Relaxed structures from a DFT study of interstitial Ti in As2Se3 (P21/c)

They can include metastable forms and reference structures, such as a clean host or a free molecule. Learned potentials proposed many of the starting structures, and made any amorphous part.

A periodic cell (As24Se36Ti, charge -2, atomic moments summing to 1.2 μB), relaxed in r2SCAN+rVV10:
61
Lattice="0 9.9959 0 0.1042 0 12.0943 12.9675 0 0.0064" pbc="T T T"
As 8.118 6.844 0.118
As 12.514 6.625 0.196
As 3.986 6.74 0.201
Se 0.255 8.677 1.204
Se 8.859 8.892 1.218
Se 4.514 8.955 1.25
Se 1.875 1.974 1.494
Se 10.586 1.97 1.542
Se 6.423 1.923 1.559
Se 6.625 6.009 1.839
Se 2.462 5.809 1.891
Se 10.91 5.892 1.869
As 1.838 7.92 2.889
As 10.389 8.042 2.865
As 6.071 8.147 2.868
As 4.878 2.971 3.077
As 0.442 2.932 3.234
As 9.14 2.949 3.232
Se 4.248 0.883 4.174
Se 8.639 0.849 4.303
Se 12.808 0.816 4.259
Se 0.413 6.916 4.603
Se 4.668 7.045 4.561
Se 8.982 7.03 4.582
Se 6.356 3.795 4.838
Se 2.014 3.714 4.896
Se 10.701 3.783 4.907
As 2.75 1.672 5.922
As 11.279 1.713 5.942
As 7.028 1.762 5.924
As 1.859 8.101 6.241
As 10.427 8.173 6.201
As 5.976 8.358 6.168
Se 6.674 6.297 7.221
Se 2.562 6.037 7.263
Se 10.996 6.1 7.271
Se 4.018 2.922 7.635
Se 12.715 2.88 7.578
Se 8.269 2.972 7.612
Se 4.399 9.201 7.781
Se 8.909 9.166 7.819
Se 0.296 8.938 7.922
As 12.631 6.811 8.898
As 4.127 6.95 8.923
As 8.227 7.104 8.895
As 6.855 1.53 9.049
As 2.538 1.821 9.246
As 11.265 1.904 9.262
Se 1.768 3.935 10.189
Se 10.804 4.052 10.308
Se 6.968 4.68 10.443
As 4.578 4.612 10.571
Se 11.261 7.827 10.639
Se 6.842 8.158 10.629
Se 2.582 7.731 10.65
Se 12.764 1.028 10.961
Se 4.013 1.095 10.979
Se 8.263 1.249 10.978
Ti 5.981 2.549 11.26
As 0.439 3.077 12.035
As 9.342 3.325 12.079

A periodic cell (As24Se36Ti), relaxed in r2SCAN+rVV10:
61
Lattice="0 9.9959 0 0.1042 0 12.0943 12.9675 0 0.0064" pbc="T T T"
As 3.77 6.77 0.126
As 12.284 6.769 0.141
As 8.009 6.748 0.161
Se 4.365 8.831 1.18
Se 8.643 8.794 1.232
Se 12.976 8.827 1.155
Se 1.92 1.949 1.451
Se 6.302 1.921 1.481
Se 10.618 2.037 1.463
Se 2.217 5.929 1.816
Se 6.368 5.861 1.775
Se 10.838 5.922 1.881
As 5.936 7.974 2.835
As 1.623 8.066 2.773
As 10.139 7.985 2.975
As 0.567 3.09 3.144
As 4.888 2.936 3.178
As 9.262 3.163 3.155
Se 4.29 0.849 4.234
Se 12.84 1.027 4.181
Se 8.802 1.047 4.269
Se 8.59 6.86 4.448
Se 0.233 7.027 4.511
Se 4.534 7.025 4.619
Se 10.879 4.117 4.663
Se 2.169 3.811 4.815
Se 6.429 3.783 4.827
As 11.368 2.045 5.847
As 2.747 1.753 5.897
As 7.179 1.798 5.933
As 1.624 8.185 6.111
As 5.911 8.302 6.171
As 10.927 9.181 6.177
Ti 9.137 7.35 6.848
Se 2.199 6.169 7.24
Se 6.709 6.163 7.185
Se 11.029 5.893 7.281
Se 4.164 2.959 7.495
Se 12.942 2.975 7.518
Se 8.444 3.148 7.541
Se 12.833 9.002 7.766
Se 9.211 9.588 7.758
Se 4.432 9.032 7.919
As 3.796 6.918 8.908
As 12.402 6.836 8.969
As 8.14 6.548 9.081
As 2.775 1.927 9.219
As 11.442 2.052 9.192
As 7.089 2.035 9.258
Se 2.224 4.029 10.259
Se 6.418 4.079 10.347
Se 10.848 4.131 10.278
Se 6.878 7.99 10.549
Se 2.413 7.949 10.597
Se 10.97 7.925 10.593
Se 4.328 1.074 10.865
Se 8.67 1.206 10.892
Se 12.95 1.161 10.857
As 0.655 3.184 11.94
As 4.936 3.089 11.999
As 9.333 3.246 11.959

A periodic cell (As24Se36Ti, atomic moments summing to 1.4 μB), relaxed in r2SCAN+rVV10:
61
Lattice="0 9.9959 0 0.1042 0 12.0943 12.9675 0 0.0064" pbc="T T T"
As 3.736 6.77 0.118
As 12.317 6.765 0.113
As 8.041 6.766 0.192
Se 0.011 8.819 1.151
Se 4.326 8.833 1.165
Se 8.671 8.826 1.219
Se 1.933 1.968 1.454
Se 6.309 1.955 1.485
Se 10.628 2.034 1.48
Se 2.194 5.918 1.817
Se 6.374 5.883 1.753
Se 10.853 5.92 1.843
As 1.602 8.048 2.793
As 5.897 7.992 2.819
As 10.179 7.988 2.943
As 4.902 2.977 3.194
As 0.553 3.066 3.156
As 9.269 3.156 3.172
Se 4.299 0.871 4.214
Se 12.836 0.991 4.188
Se 8.791 1.033 4.273
Se 8.6 6.868 4.35
Se 0.194 7.021 4.525
Se 4.505 7.024 4.592
Se 10.875 4.1 4.688
Se 2.152 3.804 4.822
Se 6.441 3.805 4.851
As 2.749 1.747 5.891
As 7.177 1.787 5.934
As 11.363 2.01 5.859
As 1.587 8.192 6.12
As 5.863 8.344 6.138
As 10.821 9.172 6.283
Ti 9.177 7.252 6.712
Se 2.186 6.167 7.227
Se 6.758 6.244 7.192
Se 11.031 5.812 7.338
Se 12.952 2.914 7.524
Se 4.166 2.956 7.49
Se 8.482 3.11 7.531
Se 12.87 9.021 7.817
Se 9.092 9.496 7.844
Se 4.399 9.053 7.901
As 3.789 6.923 8.884
As 12.442 6.865 8.947
As 8.165 6.6 9.119
As 2.785 1.933 9.225
As 7.116 2.01 9.245
As 11.436 2.033 9.206
Se 2.231 4.04 10.253
Se 6.454 4.081 10.292
Se 10.84 4.128 10.286
Se 2.415 7.963 10.58
Se 6.825 7.957 10.579
Se 11.012 7.954 10.583
Se 4.366 1.11 10.869
Se 8.677 1.207 10.905
Se 12.958 1.174 10.877
As 0.664 3.203 11.944
As 4.968 3.13 11.988
As 9.342 3.244 11.979

A periodic cell (As48Se72Ti, charge +4), relaxed in r2SCAN+rVV10:
121
Lattice="0.1042 9.9959 12.0943 -0.1042 9.9959 -12.0943 -12.9675 9.9959 -0.0064" pbc="T T T"
Se -2.489 12.018 -10.631
Se -6.504 15.907 -10.249
As -11.404 17.987 -9.253
As -3.89 13.016 -8.907
Se -4.49 10.909 -7.884
Se -0.153 10.879 -7.934
Se -8.495 17.037 -7.568
Se -12.77 16.982 -7.492
Se -6.645 13.819 -7.251
Se -2.318 13.79 -7.237
As -10.323 21.747 -6.266
As -1.676 11.714 -6.234
As -5.987 11.789 -6.164
As -7.096 18.303 -6.038
As -2.855 8.302 -5.895
As -11.345 18.227 -5.947
Se -2.218 6.205 -4.91
Se -10.598 16.18 -4.9
Se -2.179 16.148 -4.829
Se -6.693 16.24 -4.778
Se -8.96 13.001 -4.605
Se -4.563 13.028 -4.594
Se -0.28 12.971 -4.623
Se -12.928 19.043 -4.266
Se -8.571 19.192 -4.292
Se -4.344 19.075 -4.23
Se -4.256 9.115 -4.122
As -8.888 16.975 -3.411
As -0.603 6.944 -3.26
As -0.57 16.923 -3.189
As -4.931 17.005 -3.176
As -4.828 6.98 -3.105
As -10.479 22.088 -3.04
As -1.635 11.925 -2.918
As -5.998 12.042 -2.875
As -5.95 21.943 -2.864
As -10.337 12.017 -2.837
Se -10.96 24.142 -1.886
Se -2.268 4.109 -1.831
Se -2.08 13.997 -1.806
Se -10.932 14.13 -1.842
Se -6.549 14.156 -1.848
Se -1.897 8.018 -1.472
Se -1.96 17.931 -1.456
Se -10.805 17.989 -1.546
Se -6.271 7.993 -1.43
Se -6.238 18.058 -1.424
Se -8.879 21.138 -1.385
Se -0.107 1.199 -1.152
Se -4.432 11.198 -1.22
Se -8.722 11.255 -1.196
Se -4.413 21.206 -1.168
Se -0.015 11.141 -1.137
As -3.743 13.212 -0.153
As -12.438 23.264 -0.168
As -3.78 3.272 -0.114
As -12.425 13.251 -0.123
As -8.093 13.293 -0.139
As -8.177 23.157 -0.117
Ti -10.647 19.86 0.045
As -4.878 6.747 0.146
As -0.497 6.809 0.12
As -0.538 16.72 0.132
As -4.813 16.791 0.12
As -9.212 26.735 0.117
As -9.307 16.963 0.167
Se -8.574 8.808 1.137
Se -4.23 8.81 1.184
Se -4.121 18.825 1.194
Se 0.002 18.763 1.241
Se -12.767 18.856 1.325
Se -8.81 19.019 1.33
Se -11.012 12.014 1.449
Se -6.676 12.064 1.447
Se -10.959 21.986 1.417
Se -2.399 11.942 1.451
Se -6.763 21.974 1.458
Se -1.965 5.98 1.849
Se -2.087 15.822 1.834
Se -6.398 15.982 1.83
Se -10.712 25.87 1.842
Se -10.677 15.875 1.851
As -6.986 8.052 2.787
As -2.571 17.955 2.835
As -2.707 8.053 2.878
As -12.455 13.001 3.149
As -11.261 17.879 3.057
As -8.083 13.046 3.183
As -3.746 12.987 3.18
As -8.139 23.006 3.222
As -6.32 17.862 3.275
As -12.679 22.949 3.337
Se -8.665 10.918 4.152
Se -4.328 10.911 4.229
Se -0.096 10.777 4.289
Se -8.716 20.907 4.258
Se -4.163 16.907 4.536
Se -4.079 6.979 4.581
Se -8.101 17.019 4.647
Se -12.748 16.912 4.665
Se -1.985 13.744 4.758
Se -10.899 13.804 4.823
Se -6.524 13.82 4.877
Se -11.007 23.774 4.851
As -5.878 11.773 5.914
As -10.276 21.745 5.938
As -1.574 11.709 6.019
As -2.679 8.196 6.192
As -11.341 18.222 6.23
As -6.93 18.34 6.372
Se -10.619 16.176 7.221
Se -6.292 16.233 7.309
Se -8.852 13.028 7.444
Se -4.488 13.015 7.518
Se -0.174 12.978 7.554
Se -12.856 19.057 7.932
Se -8.557 19.118 7.965
As -9.105 16.976 8.931
As -1.583 11.971 9.295
Se -6.61 14.013 10.25
Se -10.537 17.966 10.64

A periodic cell (As48Se72Ti, charge +2, atomic moments summing to 1.5 μB), relaxed in r2SCAN+rVV10:
121
Lattice="0.1042 9.9959 12.0943 -0.1042 9.9959 -12.0943 -12.9675 9.9959 -0.0064" pbc="T T T"
Se -2.493 12.008 -10.638
Se -6.474 15.904 -10.246
As -11.39 18.018 -9.253
As -3.896 13.016 -8.912
Se -4.479 10.9 -7.908
Se -0.165 10.887 -7.937
Se -12.786 17.013 -7.513
Se -8.469 17.024 -7.53
Se -6.619 13.801 -7.233
Se -2.326 13.791 -7.236
As -10.336 21.74 -6.255
As -1.678 11.719 -6.224
As -5.973 11.75 -6.176
As -7.066 18.262 -5.955
As -2.778 8.249 -5.923
As -11.372 18.243 -5.94
Se -2.134 6.198 -4.867
Se -10.674 16.198 -4.885
Se -2.1 16.178 -4.861
Se -6.515 16.209 -4.841
Se -8.95 23.005 -4.652
Se -8.933 12.981 -4.593
Se -4.563 12.977 -4.584
Se -0.281 12.985 -4.619
Se -4.274 9.099 -4.191
Se -12.895 19.073 -4.219
Se -4.278 19.069 -4.197
Se -8.582 19.157 -4.236
As -9.064 17.007 -3.288
As -4.857 6.983 -3.188
As -0.543 6.964 -3.221
As -4.875 16.959 -3.199
As -0.541 16.962 -3.177
As -10.423 22.057 -2.995
As -10.329 11.977 -2.854
As -5.984 11.975 -2.862
As -1.643 11.953 -2.918
As -5.963 21.942 -2.878
Se -2.277 4.096 -1.853
Se -10.934 14.095 -1.87
Se -6.566 14.095 -1.868
Se -10.961 24.136 -1.896
Se -2.157 14.032 -1.836
Se -6.258 7.991 -1.462
Se -1.893 8.01 -1.457
Se -10.703 17.856 -1.502
Se -6.257 17.996 -1.479
Se -1.961 17.954 -1.456
Se -8.839 21.181 -1.325
Se -0.12 1.193 -1.179
Se -8.743 11.203 -1.194
Se -4.405 11.186 -1.199
Se -4.423 21.192 -1.182
Se -0.091 11.167 -1.057
As -8.095 13.252 -0.154
As -3.782 3.256 -0.13
As -12.437 13.242 -0.146
As -3.756 13.227 -0.146
As -8.136 23.228 -0.13
As -12.412 23.3 -0.148
Ti -10.812 19.996 -0.004
As -4.865 6.749 0.125
As -0.514 6.765 0.125
As -9.206 16.692 0.137
As -0.555 16.744 0.147
As -4.892 16.769 0.142
As -9.177 26.749 0.134
Se -8.561 18.829 1.052
Se -8.528 8.81 1.173
Se -4.224 8.804 1.178
Se -4.242 18.811 1.195
Se -12.872 28.788 1.182
Se -12.782 18.808 1.315
Se -11.033 12.015 1.445
Se -6.689 12.043 1.45
Se -2.392 12 1.475
Se -6.756 21.984 1.451
Se -10.916 22.136 1.492
Se -6.491 15.964 1.83
Se -1.984 5.96 1.864
Se -10.657 15.855 1.885
Se -2.082 15.901 1.862
Se -10.682 25.896 1.857
As -6.955 8.033 2.836
As -2.686 8.052 2.874
As -7.006 18.043 2.911
As -2.664 18.021 2.857
As -11.195 17.934 2.984
As -12.462 13.012 3.155
As -8.108 13.036 3.172
As -3.776 13.036 3.195
As -8.105 23.032 3.216
As -12.552 22.987 3.278
Se -0.068 10.841 4.231
Se -8.695 10.91 4.151
Se -4.373 10.924 4.192
Se -8.721 20.918 4.207
Se -4.05 7 4.587
Se -12.667 16.986 4.641
Se -8.368 17.012 4.614
Se -4.085 17.019 4.578
Se -10.902 13.803 4.833
Se -2.138 13.787 4.838
Se -6.549 13.818 4.856
Se -10.941 23.794 4.874
As -5.897 11.768 5.9
As -10.244 21.749 5.928
As -1.584 11.734 5.95
As -2.649 8.232 6.189
As -11.281 18.253 6.243
As -6.97 18.277 6.218
Se -10.61 16.194 7.249
Se -6.322 16.204 7.23
Se -4.495 12.999 7.503
Se -0.18 12.972 7.525
Se -12.818 19.087 7.931
Se -8.483 19.109 7.932
As -9.049 16.984 8.927
As -1.588 11.966 9.254
Se -6.562 14.037 10.225
Se -10.478 17.981 10.637

A periodic cell (As48Se72Ti), relaxed in r2SCAN+rVV10:
121
Lattice="0.1042 9.9959 12.0943 -0.1042 9.9959 -12.0943 -12.9675 9.9959 -0.0064" pbc="T T T"
Se -2.477 12.073 -10.617
Se -6.546 15.934 -10.206
As -11.406 18.039 -9.276
As -3.872 13.177 -8.942
Se -0.254 11.102 -7.872
Se -4.331 11.073 -7.839
Se -12.796 16.978 -7.552
Se -8.541 17.053 -7.501
Se -2.308 14.152 -7.382
Se -6.656 13.858 -7.248
As -5.906 11.865 -6.154
As -1.754 12.114 -6.215
As -10.375 21.82 -6.178
As -11.407 18.176 -5.98
As -2.115 9.148 -5.92
As -7.161 18.303 -5.904
Ti -3.85 7.301 -5.235
Se -2.156 16.235 -4.854
Se -6.495 16.252 -4.869
Se -1.93 5.876 -4.8
Se -10.825 16.182 -4.831
Se -8.936 12.991 -4.584
Se -4.619 13.224 -4.565
Se -0.26 13.184 -4.556
Se -8.943 22.997 -4.564
Se -3.848 9.562 -4.367
Se -0.201 9.018 -4.315
Se -8.7 19.123 -4.194
Se -4.314 19.139 -4.185
As -9.238 17.009 -3.172
As -4.905 17.016 -3.206
As -0.588 16.987 -3.174
As -0.577 6.855 -3.116
As -4.883 6.511 -3.008
As -10.317 11.966 -2.851
As -5.967 12.09 -2.868
As -1.707 12.151 -2.883
As -10.373 21.991 -2.851
As -6.062 21.939 -2.795
Se -2.286 4.037 -1.876
Se -10.912 14.081 -1.859
Se -6.616 14.154 -1.81
Se -2.279 14.208 -1.764
Se -10.92 24.097 -1.808
Se -2.037 7.916 -1.488
Se -6.145 7.967 -1.545
Se -10.653 18.019 -1.468
Se -6.282 18.038 -1.467
Se -1.981 18.012 -1.443
Se -8.716 11.19 -1.208
Se -0.184 11.234 -1.23
Se -4.412 11.26 -1.209
Se -8.859 21.125 -1.175
Se -0.096 1.176 -1.149
Se -4.466 21.166 -1.144
As -3.785 3.242 -0.141
As -8.126 13.233 -0.121
As -12.447 13.251 -0.143
As -3.801 13.284 -0.084
As -12.458 23.229 -0.116
As -8.176 23.151 -0.083
As -0.598 6.786 0.15
As -9.221 16.801 0.136
As -4.907 16.778 0.126
As -9.161 26.763 0.13
As -4.888 6.761 0.174
As -0.587 16.777 0.157
Se -8.557 8.838 1.168
Se -4.276 8.851 1.165
Se -8.569 18.838 1.21
Se -12.893 18.852 1.155
Se -12.926 28.818 1.22
Se -4.239 18.777 1.269
Se -11.058 12.049 1.476
Se -6.721 11.999 1.47
Se -2.423 12.015 1.495
Se -11.079 21.975 1.474
Se -6.718 21.971 1.491
Se -6.52 15.886 1.74
Se -10.699 25.917 1.83
Se -2.092 5.995 1.882
Se -2.075 15.875 1.867
Se -10.734 15.953 1.853
As -6.967 17.985 2.834
As -11.325 18.077 2.839
As -7.014 8.064 2.866
As -2.705 8.124 2.857
As -2.756 17.904 2.999
As -8.137 13.015 3.186
As -3.821 13.029 3.233
As -12.424 13.16 3.174
As -12.458 23.004 3.206
As -8.111 22.99 3.208
Se -8.776 10.92 4.199
Se -4.41 10.902 4.215
Se -0.078 10.887 4.192
Se -8.65 20.885 4.249
Se -4.279 16.726 4.464
Se -4.122 7.142 4.586
Se -8.364 17.028 4.608
Se -12.717 17.069 4.583
Se -10.825 13.888 4.845
Se -6.577 13.77 4.871
Se -2.233 13.781 4.895
Se -10.872 23.768 4.87
As -5.947 11.719 5.932
As -1.582 11.707 5.927
As -10.209 21.724 5.926
As -2.69 8.306 6.195
As -11.321 18.276 6.195
As -6.955 18.265 6.165
Se -6.209 16.127 7.202
Se -10.665 16.217 7.234
Se -0.121 12.823 7.527
Se -4.556 12.931 7.546
Se -12.829 19.101 7.925
Se -8.412 19.058 7.917
As -9.094 16.957 8.908
As -1.568 11.898 9.262
Se -6.569 14.044 10.327
Se -10.471 17.983 10.621

A periodic cell (As48Se72Ti, charge -2), relaxed in r2SCAN+rVV10:
121
Lattice="0.1042 9.9959 12.0943 -0.1042 9.9959 -12.0943 -12.9675 9.9959 -0.0064" pbc="T T T"
As -8.992 16.839 -11.951
Se -2.529 11.979 -10.637
Se -6.491 16.1 -10.246
As -11.198 17.987 -9.309
As -3.947 12.98 -8.934
Se -0.241 10.893 -7.908
Se -4.501 10.908 -7.841
Se -12.696 16.988 -7.592
Se -8.417 17.099 -7.511
Se -2.378 13.807 -7.255
Se -6.698 13.862 -7.328
As -6.069 11.836 -6.214
As -1.762 11.756 -6.196
As -10.415 21.726 -6.197
As -2.705 8.272 -5.952
As -11.357 18.211 -5.953
As -7.057 18.286 -5.877
Se -2.166 6.216 -4.855
Se -10.728 16.151 -4.907
Se -6.355 16.211 -4.898
Se -1.954 16.156 -4.895
Se -0.355 12.941 -4.563
Se -8.968 13.038 -4.606
Se -4.68 13.065 -4.588
Se -9.034 22.862 -4.505
Se -4.215 9.247 -4.298
Se -12.891 19.048 -4.234
Se -8.594 19.046 -4.152
Se -4.14 19.085 -4.241
As -0.531 6.944 -3.226
As -4.851 7.17 -3.199
As -9.175 16.903 -3.218
As -0.381 16.946 -3.227
As -4.762 16.977 -3.245
As -6.215 21.635 -3.014
As -10.336 11.974 -2.878
As -6.074 12.041 -2.857
As -1.824 11.975 -2.856
As -10.511 21.795 -2.886
Se -11.229 23.955 -1.974
Se -2.349 4.056 -1.864
Se -10.991 14.073 -1.879
Se -2.316 14.127 -1.878
Se -6.676 14.16 -1.87
Se -1.884 7.965 -1.47
Se -6.205 8.301 -1.482
Se -10.608 17.873 -1.496
Se -6.171 17.968 -1.511
Se -1.802 17.952 -1.508
As -8.587 24.661 -1.485
Se -0.163 1.172 -1.187
Se -8.784 11.224 -1.176
Se -0.338 11.121 -1.136
Se -4.523 11.285 -1.147
Se -9.036 21.186 -1.118
Se -4.744 21.232 -1.15
Ti -7.141 22.739 -0.854
As -3.872 3.317 -0.111
As -12.496 13.227 -0.147
As -8.171 13.308 -0.14
As -3.844 13.357 -0.14
As -12.597 23.173 -0.117
As -0.505 6.732 0.139
As -4.896 6.907 0.1
As -0.401 16.749 0.113
As -9.132 16.757 0.096
As -4.777 16.762 0.1
Se -8.464 18.841 1.092
Se -4.082 18.819 1.117
Se -12.702 28.789 1.146
Se -4.141 8.965 1.236
Se -12.787 18.775 1.18
Se -8.508 9.091 1.339
Se -11.093 12.032 1.47
Se -2.475 12.138 1.484
Se -6.735 12.191 1.489
Se -11.105 22.042 1.453
Se -6.616 21.955 1.496
Se -2.076 5.935 1.813
Se -10.597 15.907 1.848
Se -1.943 15.92 1.826
Se -6.302 15.953 1.821
Se -10.486 25.876 1.757
As -2.601 8.07 2.837
As -11.193 18.019 2.846
As -2.536 18.043 2.812
As -6.892 18.091 2.773
As -6.92 8.241 2.889
As -8.119 23.053 3.021
As -12.533 13.02 3.197
As -8.211 13.113 3.208
As -3.87 13.133 3.223
As -12.508 23.027 3.195
Se -4.463 10.991 4.147
Se -8.712 20.962 4.123
Se -0.152 10.914 4.194
Se -8.81 10.963 4.153
Se -8.274 17.076 4.509
Se -3.988 17.051 4.519
Se -3.99 7.054 4.574
Se -12.548 16.989 4.582
Se -10.926 23.8 4.847
Se -10.989 13.808 4.902
Se -2.29 13.84 4.915
Se -6.679 13.856 4.922
As -5.992 11.77 5.889
As -1.68 11.751 5.903
As -10.206 21.751 5.866
As -6.918 18.387 6.102
As -2.529 8.213 6.158
As -11.086 18.176 6.192
Se -6.269 16.34 7.2
Se -10.394 16.143 7.264
Se -0.258 12.93 7.525
Se -4.738 12.97 7.578
Se -8.467 19.28 7.725
Se -12.642 19.052 7.867
As -8.791 17.053 8.898
As -1.653 11.933 9.251
Se -5.937 14.817 10.493
Se -10.273 17.956 10.609

A periodic cell (As48Se72Ti, charge -1, atomic moments summing to 0.6 μB), relaxed in r2SCAN+rVV10:
121
Lattice="0.1042 9.9959 12.0943 -0.1042 9.9959 -12.0943 -12.9675 9.9959 -0.0064" pbc="T T T"
Se -2.487 12.094 -10.625
Se -6.548 15.949 -10.21
As -11.433 18.051 -9.247
As -3.882 13.218 -8.956
Se -4.33 11.109 -7.854
Se -0.285 11.092 -7.875
Se -12.826 17.023 -7.515
Se -8.544 17.081 -7.506
Se -2.312 14.162 -7.394
Se -6.663 13.895 -7.257
As -5.895 11.875 -6.159
As -1.797 12.092 -6.228
As -10.4 21.827 -6.175
As -2.255 9.171 -5.909
As -11.439 18.246 -5.931
As -7.156 18.322 -5.915
Ti -3.844 7.323 -5.289
Se -2.144 16.238 -4.864
Se -6.482 16.267 -4.886
Se -1.932 5.887 -4.785
Se -10.808 16.218 -4.849
Se -8.934 13.005 -4.592
Se -0.292 13.169 -4.563
Se -4.622 13.265 -4.575
Se -8.967 23.003 -4.559
Se -4.051 9.64 -4.445
Se -0.12 9.06 -4.235
Se -8.678 19.142 -4.193
Se -4.299 19.148 -4.197
As -9.225 17.024 -3.181
As -4.899 17.028 -3.217
As -0.578 16.993 -3.182
As -0.526 6.907 -3.148
As -4.812 6.531 -3.025
As -10.308 11.975 -2.857
As -5.956 12.11 -2.881
As -1.738 12.147 -2.885
As -6.069 21.948 -2.796
As -10.4 22.003 -2.841
Se -2.286 4.036 -1.899
Se -10.914 14.087 -1.864
Se -6.61 14.169 -1.807
Se -2.287 14.216 -1.761
Se -10.946 24.113 -1.804
Se -6.141 7.955 -1.552
Se -2.026 7.933 -1.514
Se -10.632 18.033 -1.475
Se -1.969 18.025 -1.454
Se -6.273 18.056 -1.481
Se -8.705 11.202 -1.215
Se -0.207 11.243 -1.224
Se -4.41 11.274 -1.216
Se -8.877 21.147 -1.166
Se -0.091 1.179 -1.148
Se -4.479 21.173 -1.141
As -3.783 3.258 -0.159
As -8.126 13.245 -0.125
As -12.452 13.259 -0.148
As -3.809 13.296 -0.078
As -12.485 23.244 -0.115
As -8.176 23.181 -0.092
As -0.594 6.805 0.117
As -9.193 16.815 0.119
As -4.895 16.796 0.116
As -9.177 26.779 0.141
As -4.891 6.769 0.158
As -0.577 16.784 0.151
Se -12.872 18.858 1.144
Se -8.566 8.853 1.168
Se -4.267 8.857 1.153
Se -8.547 18.842 1.205
Se -12.942 28.824 1.23
Se -4.229 18.783 1.273
Se -6.731 12.011 1.474
Se -2.433 12.023 1.504
Se -11.071 12.056 1.477
Se -11.089 22 1.471
Se -6.718 22.006 1.485
Se -6.514 15.886 1.716
Se -2.073 15.864 1.832
Se -10.717 15.955 1.829
Se -10.717 25.935 1.846
Se -2.07 6.007 1.866
As -2.695 8.134 2.84
As -6.959 17.971 2.842
As -11.302 18.074 2.823
As -7.016 8.078 2.858
As -2.772 17.87 3.022
As -8.153 13.03 3.187
As -3.83 13.04 3.242
As -12.454 13.157 3.177
As -12.466 23.018 3.208
As -8.106 23.025 3.209
Se -8.797 10.935 4.2
Se -4.432 10.907 4.209
Se -0.082 10.894 4.183
Se -8.63 20.908 4.247
Se -4.313 16.689 4.433
Se -4.114 7.154 4.571
Se -8.374 17.018 4.591
Se -12.698 17.074 4.57
Se -10.854 13.893 4.845
Se -6.601 13.779 4.881
Se -2.249 13.785 4.912
Se -10.88 23.773 4.873
As -5.961 11.722 5.934
As -1.584 11.701 5.925
As -10.197 21.727 5.918
As -2.68 8.307 6.182
As -11.299 18.275 6.185
As -6.932 18.252 6.161
Se -6.197 16.13 7.232
Se -10.646 16.222 7.235
Se -0.118 12.805 7.523
Se -4.558 12.924 7.542
Se -12.817 19.103 7.91
Se -8.396 19.068 7.907
As -9.074 16.971 8.91
As -1.565 11.889 9.259
Se -6.566 14.063 10.313
Se -10.469 18 10.615

A periodic cell (As48Se72Ti, charge +1, atomic moments summing to 2.1 μB), relaxed in r2SCAN+rVV10:
121
Lattice="0.1042 9.9959 12.0943 -0.1042 9.9959 -12.0943 -12.9675 9.9959 -0.0064" pbc="T T T"
Se -2.498 12.015 -10.638
Se -6.481 15.912 -10.239
As -11.399 18.044 -9.241
As -3.902 13.021 -8.91
Se -4.485 10.906 -7.907
Se -0.164 10.895 -7.933
Se -12.795 17.023 -7.509
Se -8.473 17.027 -7.516
Se -6.63 13.806 -7.237
Se -2.329 13.798 -7.239
As -1.674 11.734 -6.211
As -5.99 11.756 -6.181
As -10.33 21.75 -6.236
As -2.764 8.246 -5.918
As -11.388 18.25 -5.926
As -7.078 18.261 -5.928
Se -2.124 6.196 -4.862
Se -10.703 16.2 -4.881
Se -2.109 16.179 -4.855
Se -6.486 16.205 -4.846
Se -8.928 12.976 -4.597
Se -4.582 12.978 -4.587
Se -0.27 12.989 -4.621
Se -8.95 23.019 -4.643
Se -4.269 9.097 -4.192
Se -12.904 19.079 -4.199
Se -8.602 19.142 -4.21
Se -4.278 19.076 -4.189
As -9.112 17.001 -3.257
As -4.854 6.981 -3.19
As -0.541 6.965 -3.205
As -4.873 16.962 -3.19
As -0.546 16.968 -3.176
As -10.422 22.058 -2.973
As -1.608 11.938 -2.909
As -10.323 11.954 -2.864
As -5.99 11.971 -2.861
As -5.973 21.945 -2.881
Se -2.272 4.092 -1.86
Se -2.164 14.026 -1.851
Se -10.921 14.078 -1.878
Se -6.584 14.091 -1.868
Se -10.97 24.167 -1.905
Se -6.255 7.988 -1.46
Se -10.707 17.817 -1.461
Se -6.272 17.989 -1.471
Se -1.962 17.964 -1.454
Se -1.902 7.999 -1.447
Se -8.851 21.195 -1.301
Se -0.119 1.189 -1.188
Se -8.745 11.184 -1.202
Se -4.408 11.189 -1.201
Se -4.431 21.195 -1.185
Se -0.034 11.197 -1.029
As -12.432 13.241 -0.154
As -8.107 13.242 -0.155
As -3.751 13.233 -0.156
As -3.784 3.258 -0.136
As -8.125 23.263 -0.131
As -12.428 23.386 -0.146
Ti -10.811 19.997 -0.006
As -0.527 6.736 0.126
As -4.865 6.751 0.132
As -9.191 16.611 0.134
As -0.544 16.759 0.149
As -9.187 26.754 0.143
As -4.901 16.768 0.153
Se -8.62 18.805 1.021
Se -8.531 8.818 1.184
Se -4.219 8.806 1.181
Se -4.243 18.812 1.197
Se -12.872 28.812 1.191
Se -12.77 18.799 1.289
Se -11.032 12.015 1.443
Se -6.691 12.038 1.45
Se -6.75 22 1.441
Se -10.915 22.178 1.447
Se -2.378 12.012 1.467
Se -6.489 15.974 1.846
Se -2 5.952 1.871
Se -10.648 15.83 1.893
Se -2.066 15.91 1.862
Se -10.698 25.916 1.866
As -6.962 8.04 2.849
As -2.677 8.054 2.877
As -2.661 18.029 2.857
As -7.046 18.062 2.904
As -11.197 17.939 2.96
As -12.455 13.016 3.157
As -8.105 13.035 3.172
As -3.778 13.036 3.186
As -12.507 22.995 3.245
As -8.11 23.034 3.199
Se -8.69 10.914 4.164
Se -4.374 10.923 4.184
Se -0.049 10.858 4.205
Se -8.714 20.916 4.186
Se -4.053 7.01 4.589
Se -12.668 16.978 4.631
Se -8.382 17.011 4.616
Se -4.068 17.021 4.583
Se -10.894 13.806 4.834
Se -2.166 13.794 4.841
Se -6.541 13.822 4.851
Se -10.914 23.795 4.868
As -1.574 11.738 5.923
As -5.897 11.769 5.894
As -10.23 21.745 5.914
As -2.65 8.235 6.195
As -11.29 18.248 6.225
As -6.978 18.265 6.206
Se -6.324 16.201 7.234
Se -10.621 16.197 7.25
Se -4.494 12.994 7.501
Se -0.177 12.972 7.511
Se -12.825 19.088 7.919
Se -8.486 19.106 7.929
As -9.06 16.984 8.927
As -1.584 11.963 9.241
Se -6.547 14.05 10.219
Se -10.482 17.986 10.641
